Relaxed structures: SnSiO4

Hydrostatic pressure was applied to SnSiO4. The atoms and the lattice relaxed at each pressure.

SnSiO4 (Pmmm), unstable to distortion according to a learned potential, relaxed in PBE+D3(BJ) (CP2K):
{"group": "Pmmm", "cell": {"a": 2.992, "b": 6.386, "c": 6.486}, "sites": [["O", "2o", 0.5, 0.1739, 0], ["O", "2p", 0.5, 0.2799, 0.5], ["O", "2q", 0, 0, 0.3098], ["O", "2r", 0, 0.5, 0.1977], ["Si", "1a", 0, 0, 0], ["Si", "1d", 0.5, 0, 0.5], ["Sn", "1f", 0.5, 0.5, 0], ["Sn", "1g", 0, 0.5, 0.5]]}

SnSiO4 (Pmmm), at 5 GPa, relaxed in r2SCAN (VASP):
{"group": "Pmmm", "cell": {"a": 2.936, "b": 6.299, "c": 6.413}, "sites": [["O", "2o", 0.5, 0.1751, 0], ["O", "2p", 0.5, 0.2787, 0.5], ["O", "2q", 0, 0, 0.3083], ["O", "2r", 0, 0.5, 0.1993], ["Si", "1a", 0, 0, 0], ["Si", "1d", 0.5, 0, 0.5], ["Sn", "1f", 0.5, 0.5, 0], ["Sn", "1g", 0, 0.5, 0.5]]}

SnSiO4 (Pmmm), at 5 GPa, relaxed in PBEsol (Quantum ESPRESSO):
{"group": "Pmmm", "cell": {"a": 2.94, "b": 6.309, "c": 6.418}, "sites": [["O", "2o", 0.5, 0.175, 0], ["O", "2p", 0.5, 0.2792, 0.5], ["O", "2q", 0, 0, 0.3086], ["O", "2r", 0, 0.5, 0.199], ["Si", "1a", 0, 0, 0], ["Si", "1d", 0.5, 0, 0.5], ["Sn", "1f", 0.5, 0.5, 0], ["Sn", "1g", 0, 0.5, 0.5]]}

SnSiO4 (Pmmm), at 5 GPa, relaxed in PBE+D3(BJ) (CP2K):
{"group": "Pmmm", "cell": {"a": 2.978, "b": 6.329, "c": 6.423}, "sites": [["O", "2o", 0.5, 0.1744, 0], ["O", "2p", 0.5, 0.2794, 0.5], ["O", "2q", 0, 0, 0.3084], ["O", "2r", 0, 0.5, 0.198], ["Si", "1a", 0, 0, 0], ["Si", "1d", 0.5, 0, 0.5], ["Sn", "1f", 0.5, 0.5, 0], ["Sn", "1g", 0, 0.5, 0.5]]}

SnSiO4 (Pmmm), at 10 GPa, relaxed in r2SCAN (VASP):
{"group": "Pmmm", "cell": {"a": 2.925, "b": 6.256, "c": 6.366}, "sites": [["O", "2o", 0.5, 0.1754, 0], ["O", "2p", 0.5, 0.2782, 0.5], ["O", "2q", 0, 0, 0.3072], ["O", "2r", 0, 0.5, 0.1995], ["Si", "1a", 0, 0, 0], ["Si", "1d", 0.5, 0, 0.5], ["Sn", "1f", 0.5, 0.5, 0], ["Sn", "1g", 0, 0.5, 0.5]]}

SnSiO4 (Pmmm), at 10 GPa, relaxed in PBEsol (Quantum ESPRESSO):
{"group": "Pmmm", "cell": {"a": 2.929, "b": 6.263, "c": 6.368}, "sites": [["O", "2o", 0.5, 0.1753, 0], ["O", "2p", 0.5, 0.2787, 0.5], ["O", "2q", 0, 0, 0.3075], ["O", "2r", 0, 0.5, 0.1992], ["Si", "1a", 0, 0, 0], ["Si", "1d", 0.5, 0, 0.5], ["Sn", "1f", 0.5, 0.5, 0], ["Sn", "1g", 0, 0.5, 0.5]]}

SnSiO4 (Pmmm), at 10 GPa, relaxed in PBE+D3(BJ) (CP2K):
{"group": "Pmmm", "cell": {"a": 2.965, "b": 6.278, "c": 6.368}, "sites": [["O", "2o", 0.5, 0.1748, 0], ["O", "2p", 0.5, 0.279, 0.5], ["O", "2q", 0, 0, 0.3074], ["O", "2r", 0, 0.5, 0.1982], ["Si", "1a", 0, 0, 0], ["Si", "1d", 0.5, 0, 0.5], ["Sn", "1f", 0.5, 0.5, 0], ["Sn", "1g", 0, 0.5, 0.5]]}

SnSiO4 (Pmmm), at 20 GPa, relaxed in r2SCAN (VASP):
{"group": "Pmmm", "cell": {"a": 2.904, "b": 6.182, "c": 6.287}, "sites": [["O", "2o", 0.5, 0.1758, 0], ["O", "2p", 0.5, 0.2774, 0.5], ["O", "2q", 0, 0, 0.3057], ["O", "2r", 0, 0.5, 0.1998], ["Si", "1a", 0, 0, 0], ["Si", "1d", 0.5, 0, 0.5], ["Sn", "1f", 0.5, 0.5, 0], ["Sn", "1g", 0, 0.5, 0.5]]}

SnSiO4 (Pmmm), at 20 GPa, relaxed in PBEsol (Quantum ESPRESSO):
{"group": "Pmmm", "cell": {"a": 2.908, "b": 6.185, "c": 6.284}, "sites": [["O", "2o", 0.5, 0.1758, 0], ["O", "2p", 0.5, 0.2779, 0.5], ["O", "2q", 0, 0, 0.3058], ["O", "2r", 0, 0.5, 0.1995], ["Si", "1a", 0, 0, 0], ["Si", "1d", 0.5, 0, 0.5], ["Sn", "1f", 0.5, 0.5, 0], ["Sn", "1g", 0, 0.5, 0.5]]}

SnSiO4 (Pmmm), at 20 GPa, relaxed in PBE+D3(BJ) (CP2K):
{"group": "Pmmm", "cell": {"a": 2.939, "b": 6.193, "c": 6.277}, "sites": [["O", "2o", 0.5, 0.1754, 0], ["O", "2p", 0.5, 0.2784, 0.5], ["O", "2q", 0, 0, 0.3059], ["O", "2r", 0, 0.5, 0.1985], ["Si", "1a", 0, 0, 0], ["Si", "1d", 0.5, 0, 0.5], ["Sn", "1f", 0.5, 0.5, 0], ["Sn", "1g", 0, 0.5, 0.5]]}
